Relaxed structures: Sc3AlGaN5

Biaxial strain was applied to Sc3AlGaN5 in the (010) plane. Positive strain is tensile. Indices refer to the conventional cell of the ordered crystal (Imm2). The atoms and the rest of the lattice relaxed, so that the only stress is the imposed one.

Sc3AlGaN5 (Imm2), +0.75% biaxial strain in the (010) plane, relaxed in PBE:
{"group": "Imm2", "cell": {"a": 3.114, "b": 4.434, "c": 15.458}, "sites": [["Al", "2a", 0, 0, 0.2009], ["Ga", "2a", 0, 0, 0.7983], ["N", "2b", 0, 0.5, 0.2058], ["N", "2b", 0, 0.5, 0.3979], ["N", "2b", 0, 0.5, 0.607], ["N", "2b", 0, 0.5, 0.7903], ["N", "2b", 0, 0.5, 0.9997], ["Sc", "2a", 0, 0, 0.0007], ["Sc", "2a", 0, 0, 0.3943], ["Sc", "2a", 0, 0, 0.6051]]}

Sc3AlGaN5 (Imm2), +0.75% biaxial strain in the (010) plane, relaxed in r2SCAN:
{"group": "Imm2", "cell": {"a": 3.093, "b": 4.41, "c": 15.383}, "sites": [["Al", "2a", 0, 0, 0.2012], ["Ga", "2a", 0, 0, 0.7981], ["N", "2b", 0, 0.5, 0.2064], ["N", "2b", 0, 0.5, 0.397], ["N", "2b", 0, 0.5, 0.6074], ["N", "2b", 0, 0.5, 0.7902], ["N", "2b", 0, 0.5, 0.9997], ["Sc", "2a", 0, 0, 0.0006], ["Sc", "2a", 0, 0, 0.394], ["Sc", "2a", 0, 0, 0.6054]]}

Sc3AlGaN5 (Imm2), +1.5% biaxial strain in the (010) plane, relaxed in PBE:
{"group": "Imm2", "cell": {"a": 3.137, "b": 4.41, "c": 15.573}, "sites": [["Al", "2a", 0, 0, 0.2011], ["Ga", "2a", 0, 0, 0.7979], ["N", "2b", 0, 0.5, 0.2057], ["N", "2b", 0, 0.5, 0.3982], ["N", "2b", 0, 0.5, 0.607], ["N", "2b", 0, 0.5, 0.7904], ["N", "2b", 0, 0.5, 0.9997], ["Sc", "2a", 0, 0, 0.0006], ["Sc", "2a", 0, 0, 0.3944], ["Sc", "2a", 0, 0, 0.605]]}

Sc3AlGaN5 (Imm2), +1.5% biaxial strain in the (010) plane, relaxed in r2SCAN:
{"group": "Imm2", "cell": {"a": 3.116, "b": 4.388, "c": 15.497}, "sites": [["Al", "2a", 0, 0, 0.2013], ["Ga", "2a", 0, 0, 0.7978], ["N", "2b", 0, 0.5, 0.2063], ["N", "2b", 0, 0.5, 0.3972], ["N", "2b", 0, 0.5, 0.6074], ["N", "2b", 0, 0.5, 0.7903], ["N", "2b", 0, 0.5, 0.9997], ["Sc", "2a", 0, 0, 0.0005], ["Sc", "2a", 0, 0, 0.3941], ["Sc", "2a", 0, 0, 0.6054]]}

Sc3AlGaN5 (Imm2), +2.25% biaxial strain in the (010) plane, relaxed in PBE:
{"group": "Imm2", "cell": {"a": 3.16, "b": 4.388, "c": 15.688}, "sites": [["Al", "2a", 0, 0, 0.2011], ["Ga", "2a", 0, 0, 0.7976], ["N", "2b", 0, 0.5, 0.2056], ["N", "2b", 0, 0.5, 0.3985], ["N", "2b", 0, 0.5, 0.607], ["N", "2b", 0, 0.5, 0.7905], ["N", "2b", 0, 0.5, 0.9998], ["Sc", "2a", 0, 0, 0.0005], ["Sc", "2a", 0, 0, 0.3945], ["Sc", "2a", 0, 0, 0.605]]}

Sc3AlGaN5 (Imm2), +2.25% biaxial strain in the (010) plane, relaxed in r2SCAN:
{"group": "Imm2", "cell": {"a": 3.139, "b": 4.365, "c": 15.612}, "sites": [["Al", "2a", 0, 0, 0.2015], ["Ga", "2a", 0, 0, 0.7975], ["N", "2b", 0, 0.5, 0.2061], ["N", "2b", 0, 0.5, 0.3975], ["N", "2b", 0, 0.5, 0.6073], ["N", "2b", 0, 0.5, 0.7904], ["N", "2b", 0, 0.5, 0.9998], ["Sc", "2a", 0, 0, 0.0004], ["Sc", "2a", 0, 0, 0.3942], ["Sc", "2a", 0, 0, 0.6053]]}

Sc3AlGaN5 (Imm2), +2.25% biaxial strain in the (010) plane, other dimensions held, relaxed in PBE:
{"group": "Imm2", "cell": {"a": 3.16, "b": 4.459, "c": 15.688}, "sites": [["Al", "2a", 0, 0, 0.2012], ["Ga", "2a", 0, 0, 0.7977], ["N", "2b", 0, 0.5, 0.2057], ["N", "2b", 0, 0.5, 0.3983], ["N", "2b", 0, 0.5, 0.6069], ["N", "2b", 0, 0.5, 0.7905], ["N", "2b", 0, 0.5, 0.9997], ["Sc", "2a", 0, 0, 0.0005], ["Sc", "2a", 0, 0, 0.3945], ["Sc", "2a", 0, 0, 0.605]]}

Sc3AlGaN5 (Imm2), +2.25% biaxial strain in the (010) plane, other dimensions held, relaxed in r2SCAN:
{"group": "Imm2", "cell": {"a": 3.139, "b": 4.434, "c": 15.612}, "sites": [["Al", "2a", 0, 0, 0.2014], ["Ga", "2a", 0, 0, 0.7976], ["N", "2b", 0, 0.5, 0.2062], ["N", "2b", 0, 0.5, 0.3973], ["N", "2b", 0, 0.5, 0.6073], ["N", "2b", 0, 0.5, 0.7904], ["N", "2b", 0, 0.5, 0.9998], ["Sc", "2a", 0, 0, 0.0005], ["Sc", "2a", 0, 0, 0.3942], ["Sc", "2a", 0, 0, 0.6053]]}
